Relaxed structures: TaAs

The amount of C in strained TaAs was varied, by putting it in place of one As atom in cells of 36, 16 and 8 atoms. In each cell the atoms and the lattice normal to the strained plane relaxed.

TaAs (P-6m2), under +1.5% of biaxial strain in the (0001) plane, relaxed in PBE (VASP):
{"group": "P-6m2", "cell": {"a": 3.468, "c": 3.446}, "sites": [["As", "1e", "2/3", "1/3", 0], ["Ta", "1b", 0, 0, 0.5]]}

C substituting for As in TaAs (P-6m2), under +1.5% of biaxial strain in the (0001) plane, 5.56% C, relaxed in PBE (VASP):
{"group": "R3m", "cell": {"a": 10.404, "c": 20.439}, "sites": [["As", "3a", 0, 0, 0.0587], ["As", "3a", 0, 0, 0.2231], ["As", "3a", 0, 0, 0.3877], ["As", "3a", 0, 0, 0.5546], ["As", "3a", 0, 0, 0.7203], ["As", "18c", 0.0016, 0.3334, 0.5556], ["As", "18c", 0.0043, 0.3351, 0.7223], ["C", "3a", 0, 0, 0.8892], ["Ta", "9b", 0.1013, 0.2026, 0.9667], ["Ta", "9b", 0.1018, 0.2035, 0.8111], ["Ta", "9b", 0.1091, 0.5545, 0.9726], ["Ta", "9b", 0.1103, 0.5551, 0.8062], ["Ta", "9b", 0.1103, 0.5552, 0.1378], ["Ta", "9b", 0.1111, 0.2222, 0.6386]]}

C substituting for As in TaAs (P-6m2), under +1.5% of biaxial strain in the (0001) plane, 12.5% C, relaxed in PBE (VASP):
{"group": "P-6m2", "cell": {"a": 6.936, "c": 6.721}, "sites": [["As", "1d", "1/3", "2/3", 0.5], ["As", "3j", 0.3387, 0.1693, 0], ["As", "3k", 0.3217, 0.1609, 0.5], ["C", "1c", "1/3", "2/3", 0], ["Ta", "2i", "2/3", "1/3", 0.2573], ["Ta", "6n", 0.1799, 0.3599, 0.2326]]}

C substituting for As in TaAs (P-6m2), under +1.5% of biaxial strain in the (0001) plane, 25% C, relaxed in PBE (VASP):
8
Lattice="1.7341 -3.0035 -3.2843 -1.7341 3.0035 -3.2843 5.2022 3.0035 -3.2843" pbc="T T T"
Ta 5.09 2.939 -8.211
C 5.15 0.971 -6.569
As 1.67 1.075 -6.569
As 3.473 4.007 -6.569
Ta 3.62 0.088 -5.081
Ta 5.09 2.939 -4.926
Ta 1.886 3.091 -4.772
As 1.766 0.908 -3.284
